Relaxed structures: ReSSe

Biaxial strain was applied to ReSSe in the (001) plane. Positive strain is tensile. Indices refer to the conventional cell of the ordered crystal (P-1). The atoms and the rest of the lattice relaxed, so that the only stress is the imposed one.

ReSSe (P-1), -2% biaxial strain in the (001) plane, relaxed in PBE+D3(BJ) (VASP):
{"group": "P-1", "cell": {"a": 6.333, "b": 6.433, "c": 7.007, "alpha": 63.04, "beta": 75.26, "gamma": 61.62}, "sites": [["Re", "2i", 0.0099, 0.2842, 0.5026], ["Re", "2i", 0.4384, 0.3117, 0.5108], ["S", "2i", 0.1752, 0.8164, 0.6874], ["S", "2i", 0.3294, 0.7235, 0.246], ["Se", "2i", 0.1263, 0.3003, 0.8081], ["Se", "2i", 0.37, 0.177, 0.2581]]}

ReSSe (P-1), -1% biaxial strain in the (001) plane, relaxed in PBE+D3(BJ) (VASP):
{"group": "P-1", "cell": {"a": 6.398, "b": 6.498, "c": 6.985, "alpha": 62.3, "beta": 75.1, "gamma": 61.62}, "sites": [["Re", "2i", 0.01, 0.2843, 0.5028], ["Re", "2i", 0.4379, 0.312, 0.5114], ["S", "2i", 0.1765, 0.815, 0.686], ["S", "2i", 0.3284, 0.7253, 0.2456], ["Se", "2i", 0.1272, 0.2976, 0.8092], ["Se", "2i", 0.369, 0.1792, 0.2587]]}

ReSSe (P-1), +1% biaxial strain in the (001) plane, relaxed in PBE+D3(BJ) (VASP):
{"group": "P-1", "cell": {"a": 6.527, "b": 6.63, "c": 6.894, "alpha": 61.38, "beta": 74.98, "gamma": 61.62}, "sites": [["Re", "2i", 0.0102, 0.2845, 0.5028], ["Re", "2i", 0.4375, 0.3124, 0.5124], ["S", "2i", 0.1788, 0.8146, 0.6841], ["S", "2i", 0.3267, 0.7253, 0.2444], ["Se", "2i", 0.129, 0.2956, 0.8118], ["Se", "2i", 0.3671, 0.1807, 0.2591]]}

ReSSe (P-1), +2% biaxial strain in the (001) plane, relaxed in PBE+D3(BJ) (VASP):
{"group": "P-1", "cell": {"a": 6.592, "b": 6.695, "c": 6.847, "alpha": 60.9, "beta": 74.87, "gamma": 61.62}, "sites": [["Re", "2i", 0.0102, 0.2845, 0.5028], ["Re", "2i", 0.4375, 0.3125, 0.5129], ["S", "2i", 0.1796, 0.8143, 0.6834], ["S", "2i", 0.3262, 0.7252, 0.2436], ["Se", "2i", 0.1298, 0.2946, 0.8132], ["Se", "2i", 0.3663, 0.1817, 0.259]]}

ReSSe (P-1), +2% biaxial strain in the (001) plane, other dimensions held, relaxed in PBE+D3(BJ) (VASP):
{"group": "P-1", "cell": {"a": 6.592, "b": 6.695, "c": 6.968, "alpha": 61.39, "beta": 74.84, "gamma": 61.62}, "sites": [["Re", "2i", 0.0101, 0.2848, 0.5027], ["Re", "2i", 0.4374, 0.3128, 0.512], ["S", "2i", 0.1782, 0.8165, 0.6802], ["S", "2i", 0.3276, 0.7227, 0.2487], ["Se", "2i", 0.1289, 0.2978, 0.8068], ["Se", "2i", 0.3673, 0.1788, 0.2634]]}
